Relaxed structures: SrLiSn

The amount of In in SrLiSn was varied, by putting it in place of one Sn atom in cells of 36 and 12 atoms. In each cell the atoms and the lattice relaxed.

In substituting for Sn in SrLiSn (P63/mmc), 8.33% In, relaxed in PBEsol (GPAW):
{"group": "P31m", "cell": {"a": 8.786, "c": 14.798}, "sites": [["In", "1a", 0, 0, 0.6343], ["Li", "1a", 0, 0, 0.1159], ["Li", "1a", 0, 0, 0.3795], ["Li", "2b", "1/3", "2/3", 0.1243], ["Li", "2b", "1/3", "2/3", 0.3767], ["Li", "3c", 0, 0.333, 0.8761], ["Li", "3c", 0, 0.3368, 0.6226], ["Sn", "1a", 0, 0, 0.8661], ["Sn", "2b", "1/3", "2/3", 0.6396], ["Sn", "2b", "1/3", "2/3", 0.8608], ["Sn", "3c", 0, 0.3338, 0.3628], ["Sn", "3c", 0, 0.3339, 0.1382], ["Sr", "3c", 0, 0.6657, 0.0003], ["Sr", "3c", 0, 0.6658, 0.4999], ["Sr", "3c", 0, 0.6682, 0.2502], ["Sr", "3c", 0, 0.6705, 0.7502]]}

In substituting for Sn in SrLiSn (P63/mmc), 25% In, relaxed in PBEsol (GPAW):
12
Lattice="5.0694 0 0 -2.5347 4.3902 0 0 0 14.9794" pbc="T T T"
Sr 0 0 0.023
Li 0 2.927 1.807
Sn 2.535 1.463 2.091
Sr 0 0 3.738
Sn 2.535 1.463 5.417
Li 0 2.927 5.599
Sr 0 0 7.439
Li 2.535 1.463 9.329
In 0 2.927 9.589
Sr 0 0 11.292
Sn 0 2.927 12.947
Li 2.535 1.463 13.118
